Relaxed structures: PbSiGe2

Films of PbSiGe2 with (11-20) faces were cut to different thicknesses. Each has the bulk's composition, and bare surfaces. Indices refer to the conventional cell of the ordered crystal (R3m). On the cubic axes of the simpler crystal in which Si and Pb aren't told apart, (11-20) is of the type {110}. The in-plane lattice was held at the bulk's, and all atoms relaxed.

The (11-20) surface of PbSiGe2 (R3m), 6.3 Å film, relaxed in PBEsol (GPAW):
12
Lattice="7.3344 0.0088 0 -2.3769 6.817 0 0 0 17.172" pbc="T T F"
Ge 1.235 3.838 6.038
Ge 6.145 1.117 6.323
Pb 1.382 6.496 6.833
Si -0.758 3.321 7.328
Si 6.793 0.485 8.586
Ge 1.918 0.833 8.586
Pb 2.422 3.626 8.586
Ge 5.032 4.763 8.586
Si -0.758 3.321 9.844
Pb 1.382 6.496 10.339
Ge 6.145 1.117 10.849
Ge 1.235 3.838 11.134
